Relaxed structures: NiFe

Biaxial strain was applied to NiFe in the (001) plane. Positive strain is tensile. The atoms and the rest of the lattice relaxed, so that the only stress is the imposed one.

NiFe (P4/mmm), -2.4% biaxial strain in the (001) plane, spin-polarized, relaxed in PBEsol (GPAW):
{"group": "P4/mmm", "cell": {"a": 2.417, "c": 3.625}, "sites": [["Fe", "1a", 0, 0, 0], ["Ni", "1d", 0.5, 0.5, 0.5]]}

NiFe (P4/mmm), -1.2% biaxial strain in the (001) plane, spin-polarized, relaxed in PBEsol (GPAW):
{"group": "P4/mmm", "cell": {"a": 2.446, "c": 3.584}, "sites": [["Fe", "1a", 0, 0, 0], ["Ni", "1d", 0.5, 0.5, 0.5]]}

NiFe (P4/mmm), +1.2% biaxial strain in the (001) plane, spin-polarized, relaxed in PBEsol (GPAW):
{"group": "P4/mmm", "cell": {"a": 2.506, "c": 3.5}, "sites": [["Fe", "1a", 0, 0, 0], ["Ni", "1d", 0.5, 0.5, 0.5]]}

NiFe (P4/mmm), +2.4% biaxial strain in the (001) plane, spin-polarized, relaxed in PBEsol (GPAW):
{"group": "P4/mmm", "cell": {"a": 2.535, "c": 3.457}, "sites": [["Fe", "1a", 0, 0, 0], ["Ni", "1d", 0.5, 0.5, 0.5]]}

NiFe (P4/mmm), +2.4% biaxial strain in the (001) plane, other dimensions held, spin-polarized, relaxed in PBEsol (GPAW):
{"group": "P4/mmm", "cell": {"a": 2.535, "c": 3.542}, "sites": [["Fe", "1a", 0, 0, 0], ["Ni", "1d", 0.5, 0.5, 0.5]]}
